Crystal record: Ge3ZrPtS7 (I4mm)

This crystal was derived from Pb3ZrPtO7 (I4mm; itself made from Ba3Zr2S7 by substitution) by replacing O by S, then replacing Pb by Ge.

How was it computed?
We optimised the atoms and lattice with plane-wave PBEsol in VASP, keeping the symmetry. We then ran r2SCAN (VASP) on the result. For comparison we relaxed it with the machine-learned potential MACE-MPA-0.

Computing times, on virtual CPUs of a shared server
Method | k-points | One run
PBEsol (VASP) | 7×7×7 | 3.6 min on 6 CPUs
r2SCAN (VASP) | 7×7×7 | 4.9 min on 8 CPUs
MACE-MPA-0 | n/a | under 1 s on 1 CPU
One run is the wall time to compute the 12-atom cell from scratch, at fixed geometry with those k-points, plus any analysis of its bands, orbitals and charges, which differs between methods.

A machine-learned potential finds that this structure, once disturbed, distorts and gains at least 153 meV per atom. The density of states is a broadened average over interpolated bands, and can be 20% or more from the value at the Fermi level itself. The orbitals' densities at the program's own Fermi level add up to more than the PBEsol density of states. Two such values in three are over 10% too low, and some by half. The formation energy's elemental references include the S8 molecule. A review of the runs doubts the density of states, as the average over energy may be far from the value at the Fermi level itself, and can even change the other way.

Where are the atoms?
The crystal is tetragonal, I4mm (No. 107), with a = 4.503 Å, c = 26.091 Å. Its sites are S 4b (0, 1/2, 0.3760), 2a (0, 0, 0.5064), 2a (0, 0, 0.6958), 4b (0, 1/2, 0.0861), 2a (0, 0, 0.2854); Zr 2a (0, 0, 0.4172); Pt 2a (0, 0, 0.6078); Ge 2a (0, 0, 0.8241), 2a (0, 0, 0.2026), 2a (0, 0, 0.0365).

What is known of its stability?
At 0 K, MACE-MPA-0 finds it unstable, with imaginary vibration at the zone centre (down to 147i cm⁻¹).

What does the calculation predict?
Method | Formation energy (eV/atom) | Volume per atom (Å³) | Density of states within 0.4 eV of E_F (states/eV per atom)
PBEsol | −0.295 | 22.04 | 0.27
MACE-MPA-0 | −0.302 | 23.38 | n/a
r2SCAN | n/a | n/a | 0.21

It has no band gap in PBEsol.